Relaxed structures: MnFePtNi9

A uniaxial stress strained MnFePtNi9 along [100]. Positive strain is tensile. Indices refer to the conventional cell of the ordered crystal (Amm2). The atoms and the rest of the lattice relaxed, so that the only stress is the imposed one.

MnFePtNi9 (Amm2), +1.5% uniaxial strain along [100], spin-polarized, relaxed in PBEsol (Quantum ESPRESSO) (doubtful):
{"group": "Amm2", "cell": {"a": 3.578, "b": 4.981, "c": 14.947}, "sites": [["Fe", "2a", 0, 0, 0.0009], ["Mn", "2a", 0, 0, 0.666], ["Ni", "2a", 0, 0, 0.1632], ["Ni", "2a", 0, 0, 0.5024], ["Ni", "2a", 0, 0, 0.8344], ["Ni", "4e", 0.5, 0.2444, 0.92], ["Ni", "4e", 0.5, 0.2464, 0.7475], ["Ni", "4e", 0.5, 0.2478, 0.0825], ["Pt", "2a", 0, 0, 0.3331]]}

MnFePtNi9 (Amm2), +3% uniaxial strain along [100], spin-polarized, relaxed in PBEsol (Quantum ESPRESSO) (doubtful):
{"group": "Amm2", "cell": {"a": 3.631, "b": 4.958, "c": 14.87}, "sites": [["Fe", "2a", 0, 0, 0.0008], ["Mn", "2a", 0, 0, 0.6662], ["Ni", "2a", 0, 0, 0.1629], ["Ni", "2a", 0, 0, 0.5025], ["Ni", "2a", 0, 0, 0.8346], ["Ni", "4e", 0.5, 0.245, 0.9197], ["Ni", "4e", 0.5, 0.2467, 0.7478], ["Ni", "4e", 0.5, 0.248, 0.0825], ["Pt", "2a", 0, 0, 0.333]]}

MnFePtNi9 (Amm2), +4.5% uniaxial strain along [100], spin-polarized, relaxed in PBEsol (Quantum ESPRESSO) (doubtful):
{"group": "Amm2", "cell": {"a": 3.684, "b": 4.935, "c": 14.796}, "sites": [["Fe", "2a", 0, 0, 0.0008], ["Mn", "2a", 0, 0, 0.6664], ["Ni", "2a", 0, 0, 0.1626], ["Ni", "2a", 0, 0, 0.5027], ["Ni", "2a", 0, 0, 0.8348], ["Ni", "4e", 0.5, 0.2455, 0.9193], ["Ni", "4e", 0.5, 0.2471, 0.7481], ["Ni", "4e", 0.5, 0.2481, 0.0826], ["Pt", "2a", 0, 0, 0.3328]]}

MnFePtNi9 (Amm2), +4.5% uniaxial strain along [100], other dimensions held, spin-polarized, relaxed in PBEsol (Quantum ESPRESSO) (doubtful):
{"group": "Amm2", "cell": {"a": 3.684, "b": 5.007, "c": 15.031}, "sites": [["Fe", "2a", 0, 0, 0.001], ["Mn", "2a", 0, 0, 0.6661], ["Ni", "2a", 0, 0, 0.163], ["Ni", "2a", 0, 0, 0.5021], ["Ni", "2a", 0, 0, 0.8349], ["Ni", "4e", 0.5, 0.2454, 0.9195], ["Ni", "4e", 0.5, 0.2474, 0.7481], ["Ni", "4e", 0.5, 0.2477, 0.0824], ["Pt", "2a", 0, 0, 0.3329]]}
